Relaxed structures: GeSiN2O

A uniaxial stress strained GeSiN2O along [010]. Positive strain is tensile. Indices refer to the conventional cell of the ordered crystal (Cm). The atoms and the rest of the lattice relaxed, so that the only stress is the imposed one.

GeSiN2O (Cm), +1% uniaxial strain along [010], relaxed in PBE (VASP):
{"group": "Cm", "cell": {"a": 5.654, "b": 9.259, "c": 5.028, "beta": 90.53}, "sites": [["Ge", "4b", 0.3506, 0.3225, 0.7255], ["N", "4b", 0.1388, 0.2021, 0.8916], ["N", "4b", 0.3891, 0.2722, 0.3718], ["O", "2a", 0.1902, 0, 0.3001], ["O", "2a", 0.2389, 0.5, 0.7763], ["Si", "4b", 0.1569, 0.1731, 0.2302]]}

GeSiN2O (Cm), +2% uniaxial strain along [010], relaxed in PBE (VASP):
{"group": "Cm", "cell": {"a": 5.635, "b": 9.35, "c": 5.021, "beta": 90.55}, "sites": [["Ge", "4b", 0.3495, 0.3233, 0.7258], ["N", "4b", 0.139, 0.2024, 0.8917], ["N", "4b", 0.3892, 0.2722, 0.3723], ["O", "2a", 0.1895, 0, 0.2978], ["O", "2a", 0.2399, 0.5, 0.7761], ["Si", "4b", 0.1576, 0.1724, 0.2305]]}

GeSiN2O (Cm), +3% uniaxial strain along [010], relaxed in PBE (VASP):
{"group": "Cm", "cell": {"a": 5.615, "b": 9.442, "c": 5.014, "beta": 90.56}, "sites": [["Ge", "4b", 0.3484, 0.3241, 0.7262], ["N", "4b", 0.1391, 0.2027, 0.8917], ["N", "4b", 0.3892, 0.2724, 0.3727], ["O", "2a", 0.1891, 0, 0.2957], ["O", "2a", 0.2407, 0.5, 0.776], ["Si", "4b", 0.1584, 0.1717, 0.2308]]}

GeSiN2O (Cm), +3% uniaxial strain along [010], other dimensions held, relaxed in PBE (VASP):
{"group": "Cm", "cell": {"a": 5.674, "b": 9.442, "c": 5.034, "beta": 90.52}, "sites": [["Ge", "4b", 0.3504, 0.323, 0.7264], ["N", "4b", 0.1378, 0.2051, 0.8931], ["N", "4b", 0.3895, 0.2705, 0.3734], ["O", "2a", 0.1838, 0, 0.2931], ["O", "2a", 0.2476, 0.5, 0.7739], ["Si", "4b", 0.1565, 0.1725, 0.231]]}
